Relaxed structures: CO2

Hydrostatic pressure was applied to CO2. The atoms and the lattice relaxed at each pressure.

CO2 (Cmce), relaxed in r2SCAN+rVV10 (VASP):
{"group": "Cmce", "cell": {"a": 5.206, "b": 4.696, "c": 6.362}, "sites": [["C", "4a", 0, 0, 0], ["O", "8f", 0, 0.2003, 0.8914]]}

CO2 (Cmce), at 2 GPa, relaxed in r2SCAN+rVV10 (VASP):
{"group": "Cmce", "cell": {"a": 4.999, "b": 4.537, "c": 6.213}, "sites": [["C", "4a", 0, 0, 0], ["O", "8f", 0, 0.2066, 0.8884]]}

CO2 (Cmce), at 2 GPa, relaxed in PBEsol+D3 (SIESTA):
{"group": "Cmce", "cell": {"a": 4.978, "b": 4.596, "c": 6.185}, "sites": [["C", "4a", 0, 0, 0], ["O", "8f", 0, 0.2052, 0.8836]]}

CO2 (Cmce), at 4 GPa, relaxed in rVV10 (our DFT code):
{"group": "Cmce", "cell": {"a": 4.951, "b": 4.495, "c": 6.197}, "sites": [["C", "4a", 0, 0, 0], ["O", "8f", 0, 0.2089, 0.8875]]}

CO2 (Cmce), at 4 GPa, relaxed in r2SCAN+rVV10 (VASP):
{"group": "Cmce", "cell": {"a": 4.872, "b": 4.441, "c": 6.122}, "sites": [["C", "4a", 0, 0, 0], ["O", "8f", 0, 0.2106, 0.8866]]}

CO2 (Cmce), at 4 GPa, relaxed in PBEsol+D3 (SIESTA):
{"group": "Cmce", "cell": {"a": 4.86, "b": 4.457, "c": 6.099}, "sites": [["C", "4a", 0, 0, 0], ["O", "8f", 0, 0.212, 0.8826]]}

CO2 (Cmce), at 6 GPa, relaxed in rVV10 (our DFT code):
{"group": "Cmce", "cell": {"a": 4.848, "b": 4.417, "c": 6.122}, "sites": [["C", "4a", 0, 0, 0], ["O", "8f", 0, 0.2121, 0.886]]}

CO2 (Cmce), at 6 GPa, relaxed in r2SCAN+D3(BJ) (our DFT code):
{"group": "Cmce", "cell": {"a": 4.823, "b": 4.401, "c": 6.094}, "sites": [["C", "4a", 0, 0, 0], ["O", "8f", 0, 0.2105, 0.8863]]}

CO2 (Cmce), at 6 GPa, relaxed in r2SCAN+rVV10 (VASP):
{"group": "Cmce", "cell": {"a": 4.777, "b": 4.372, "c": 6.052}, "sites": [["C", "4a", 0, 0, 0], ["O", "8f", 0, 0.2134, 0.8851]]}

CO2 (Cmce), at 6 GPa, relaxed in PBEsol+D3 (SIESTA):
{"group": "Cmce", "cell": {"a": 4.763, "b": 4.359, "c": 6.044}, "sites": [["C", "4a", 0, 0, 0], ["O", "8f", 0, 0.2163, 0.8815]]}
